Crystal record: Ta3W2Nb3 (Imm2)

Ta3W2Nb3 was modelled from Ta3W2Mo3 (Cm; itself made from Ta by substitution) by replacing Mo by Nb.

VASP relaxed the cell in r2SCAN, with PBE PAW potentials (Nb_sv, Ta_pv, W_sv), a 450 eV cutoff, Gaussian smearing of 0.1 eV. A copy was also relaxed with PBEsol (VASP) and the machine-learned potential PET-OMat-S.

Computing times, on virtual CPUs of a shared Intel Xeon server
Method | k-points | One run
r2SCAN (VASP) | 12×12×12 | 3.3 min on 12 CPUs
PBEsol (VASP) | 12×12×12 | 2.7 min on 8 CPUs
PET-OMat-S | n/a | under 1 s on 1 CPU
One run is the wall time to compute the 8-atom cell from scratch, at fixed geometry with those k-points, plus any analysis of its bands, orbitals and charges, which differs between methods.

The density of states is a broadened average over interpolated bands, and can be 20% or more from the value at the Fermi level itself.

data_Ta3W2Nb3
_symmetry_space_group_name_H-M 'Imm2'
_symmetry_Int_Tables_number 44
_cell_length_a 3.251
_cell_length_b 4.651
_cell_length_c 18.432
_cell_angle_alpha 90
_cell_angle_beta 90
_cell_angle_gamma 90
loop_
_atom_site_label
_atom_site_fract_x
_atom_site_fract_y
_atom_site_fract_z
Nb1 0 0 0.0005
Nb2 0 0 0.2489
Nb3 0.5 0 0.1252
Ta1 0 0.5 0.3726
Ta2 0 0 0.5029
Ta3 0.5 0 0.3739
W1 0 0 0.7477
W2 0 0.5 0.1283

At 0 K, PET-OMat-S finds no imaginary vibration in a supercell of 64 atoms.

Property | r2SCAN | PBEsol | PET-OMat-S
Formation energy (eV/atom) | −0.022 | −0.029 | −0.012
Volume per atom (Å³) | 17.42 | 17.01 | 17.66
Bulk modulus (GPa) | n/a | n/a | 201
Density of states at E_F (states/eV per atom) | 1.04 | 1.04 | n/a

It has no band gap in r2SCAN, and the states at the Fermi level are mainly Ta d and Nb d.